Relaxed structures: Li4Cu2GeSb

Biaxial strain was applied to Li4Cu2GeSb in the (100) plane. Positive strain is tensile. Indices refer to the conventional cell of the ordered crystal (P-4m2). The atoms and the rest of the lattice relaxed, so that the only stress is the imposed one.

Li4Cu2GeSb (P-4m2), relaxed in PBE (VASP):
{"group": "P-4m2", "cell": {"a": 4.322, "c": 6.23}, "sites": [["Cu", "2g", 0, 0.5, 0.728], ["Ge", "1c", 0.5, 0.5, 0.5], ["Li", "1b", 0.5, 0.5, 0], ["Li", "1d", 0, 0, 0.5], ["Li", "2g", 0, 0.5, 0.2706], ["Sb", "1a", 0, 0, 0]]}

Li4Cu2GeSb (P-4m2), +1.2% biaxial strain in the (100) plane, relaxed in PBE (VASP):
{"group": "Pmm2", "cell": {"a": 4.304, "b": 4.374, "c": 6.305}, "sites": [["Cu", "1b", 0, 0.5, 0.7274], ["Cu", "1c", 0.5, 0, 0.2723], ["Ge", "1d", 0.5, 0.5, 0.5009], ["Li", "1a", 0, 0, 0.4999], ["Li", "1b", 0, 0.5, 0.2702], ["Li", "1c", 0.5, 0, 0.7292], ["Li", "1d", 0.5, 0.5, 0.9995], ["Sb", "1a", 0, 0, 0.0006]]}

Li4Cu2GeSb (P-4m2), +2.4% biaxial strain in the (100) plane, relaxed in PBE (VASP):
{"group": "Pmm2", "cell": {"a": 4.285, "b": 4.426, "c": 6.38}, "sites": [["Cu", "1b", 0, 0.5, 0.7265], ["Cu", "1c", 0.5, 0, 0.2724], ["Ge", "1d", 0.5, 0.5, 0.5021], ["Li", "1a", 0, 0, 0.4995], ["Li", "1b", 0, 0.5, 0.27], ["Li", "1c", 0.5, 0, 0.7294], ["Li", "1d", 0.5, 0.5, 0.9988], ["Sb", "1a", 0, 0, 0.0015]]}

Li4Cu2GeSb (P-4m2), +3.6% biaxial strain in the (100) plane, relaxed in PBE (VASP):
{"group": "Pmm2", "cell": {"a": 4.266, "b": 4.478, "c": 6.455}, "sites": [["Cu", "1b", 0, 0.5, 0.7251], ["Cu", "1c", 0.5, 0, 0.2722], ["Ge", "1d", 0.5, 0.5, 0.5035], ["Li", "1a", 0, 0, 0.4988], ["Li", "1b", 0, 0.5, 0.2701], ["Li", "1c", 0.5, 0, 0.7299], ["Li", "1d", 0.5, 0.5, 0.9976], ["Sb", "1a", 0, 0, 0.0027]]}

Li4Cu2GeSb (P-4m2), +3.6% biaxial strain in the (100) plane, other dimensions held, relaxed in PBE (VASP):
{"group": "Pmm2", "cell": {"a": 4.322, "b": 4.478, "c": 6.455}, "sites": [["Cu", "1b", 0, 0.5, 0.7246], ["Cu", "1c", 0.5, 0, 0.2726], ["Ge", "1d", 0.5, 0.5, 0.503], ["Li", "1a", 0, 0, 0.499], ["Li", "1b", 0, 0.5, 0.2705], ["Li", "1c", 0.5, 0, 0.7301], ["Li", "1d", 0.5, 0.5, 0.9981], ["Sb", "1a", 0, 0, 0.0023]]}
